Relaxed structures: CaSnO3

In CaSnO3, a fraction x of the Ca atoms was replaced by Sr. Every composition used one cell of 10 atoms with 2 of these sites, and the atoms and the lattice relaxed.

CaSnO3 (Pm-3m), relaxed in revPBE (GPAW):
{"group": "Pm-3m", "cell": {"a": 4.082}, "sites": [["Ca", "1b", 0.5, 0.5, 0.5], ["O", "3d", 0, 0, 0.5], ["Sn", "1a", 0, 0, 0]]}

SrCaSn2O6 (Fm-3m), unstable to distortion according to a learned potential, relaxed in PBE (VASP):
{"group": "Fm-3m", "cell": {"a": 8.179}, "sites": [["Ca", "4a", 0, 0, 0], ["O", "24d", 0, 0.25, 0.25], ["Sn", "8c", 0.25, 0.25, 0.25], ["Sr", "4b", 0, 0, 0.5]]}

SrCaSn2O6 (Fm-3m), unstable to distortion according to a learned potential, relaxed in revPBE (GPAW):
{"group": "Fm-3m", "cell": {"a": 8.211}, "sites": [["Ca", "4b", 0, 0, 0.5], ["O", "24d", 0, 0.25, 0.25], ["Sn", "8c", 0.25, 0.25, 0.25], ["Sr", "4a", 0, 0, 0]]}

SrSnO3 (Pm-3m), relaxed in revPBE (GPAW):
{"group": "Pm-3m", "cell": {"a": 4.129}, "sites": [["O", "3d", 0, 0, 0.5], ["Sn", "1a", 0, 0, 0], ["Sr", "1b", 0.5, 0.5, 0.5]]}
